Relaxed structures: Zr2AuC

Films of Zr2AuC with (001) faces were cut to different thicknesses. Each has the bulk's composition, and bare surfaces. Indices refer to the conventional cell of the ordered crystal (Cmcm). The in-plane lattice was held at the bulk's, and all atoms relaxed.

Zr2AuC (Cmcm), relaxed in PBEsol:
{"group": "Cmcm", "cell": {"a": 3.239, "b": 17.196, "c": 4.655}, "sites": [["Au", "4c", 0, 0.4552, 0.75], ["C", "4c", 0, 0.3038, 0.25], ["Zr", "4c", 0, 0.1033, 0.75], ["Zr", "4c", 0, 0.2891, 0.75]]}

The (001) surface of Zr2AuC (Cmcm), 4.7 Å film, relaxed in r2SCAN:
8
Lattice="8.8098 -0.0088 0 -0.6062 3.2202 0 0 0 15.3284" pbc="T T F"
Au 0.399 1.742 6.268
Zr 3.414 2.31 6.455
C 5.245 0.987 6.619
Zr 6.461 2.883 7.002
Zr 1.742 0.328 8.327
C 2.958 2.224 8.71
Zr 4.79 0.902 8.873
Au 7.804 1.469 9.061

The (001) surface of Zr2AuC (Cmcm), 4.7 Å film, relaxed in PBEsol:
8
Lattice="8.7493 -0.0009 0 -0.5992 3.1831 0 0 0 15.3284" pbc="T T F"
Au 0.397 1.723 6.289
Zr 3.379 2.284 6.461
C 5.197 0.978 6.627
Zr 6.421 2.857 6.989
Zr 1.729 0.325 8.339
C 2.953 2.204 8.701
Zr 4.772 0.898 8.867
Au 7.753 1.459 9.04

The (001) surface of Zr2AuC (Cmcm), 7.0 Å film, relaxed in r2SCAN:
12
Lattice="8.8098 -0.0088 0 -0.6062 3.2202 0 0 0 17.6567" pbc="T T F"
C 5.165 0.972 6.443
Au 0.456 1.753 6.468
Zr 3.323 2.293 6.551
Zr 6.384 2.869 6.692
Zr 1.796 0.338 8.828
Zr 4.916 0.925 8.828
Au 7.786 1.466 8.828
C 3.021 2.236 8.828
Zr 6.384 2.869 10.964
Zr 3.323 2.293 11.105
C 5.165 0.972 11.214
Au 0.456 1.753 11.188

The (001) surface of Zr2AuC (Cmcm), 7.0 Å film, relaxed in PBEsol:
12
Lattice="8.7493 -0.0009 0 -0.5992 3.1831 0 0 0 17.6567" pbc="T T F"
C 5.13 0.966 6.466
Au 0.457 1.734 6.494
Zr 3.295 2.268 6.57
Zr 6.352 2.844 6.699
Zr 1.772 0.334 8.828
Zr 4.887 0.92 8.828
Au 7.726 1.454 8.828
C 3.011 2.215 8.828
Zr 6.352 2.844 10.958
Zr 3.295 2.268 11.087
C 5.13 0.966 11.19
Au 0.457 1.734 11.163

The (001) surface of Zr2AuC (Cmcm), 9.3 Å film, relaxed in r2SCAN:
16
Lattice="8.8098 -0.0088 0 -0.6062 3.2202 0 0 0 19.9851" pbc="T T F"
C 5.185 0.976 6.459
Au 0.463 1.754 6.468
Zr 3.367 2.301 6.503
Zr 6.429 2.877 6.718
Zr 1.788 0.337 8.716
C 3.039 2.239 8.756
Zr 4.931 0.928 8.863
Au 7.738 1.457 8.873
Au 0.465 1.755 11.112
Zr 3.273 2.283 11.122
C 5.165 0.972 11.229
Zr 6.415 2.875 11.269
Zr 1.775 0.334 13.267
Zr 4.836 0.91 13.482
Au 7.74 1.457 13.517
C 3.018 2.235 13.526

The (001) surface of Zr2AuC (Cmcm), 9.3 Å film, relaxed in PBEsol:
16
Lattice="8.7493 -0.0009 0 -0.5992 3.1831 0 0 0 19.9851" pbc="T T F"
C 5.145 0.969 6.494
Au 0.455 1.734 6.505
Zr 3.329 2.275 6.532
Zr 6.384 2.85 6.735
Zr 1.765 0.332 8.735
C 3.021 2.217 8.771
Zr 4.895 0.921 8.871
Au 7.678 1.445 8.883
Au 0.472 1.737 11.102
Zr 3.256 2.261 11.114
C 5.13 0.966 11.214
Zr 6.385 2.85 11.25
Zr 1.766 0.332 13.25
Zr 4.821 0.907 13.453
Au 7.695 1.449 13.48
C 3.005 2.214 13.491
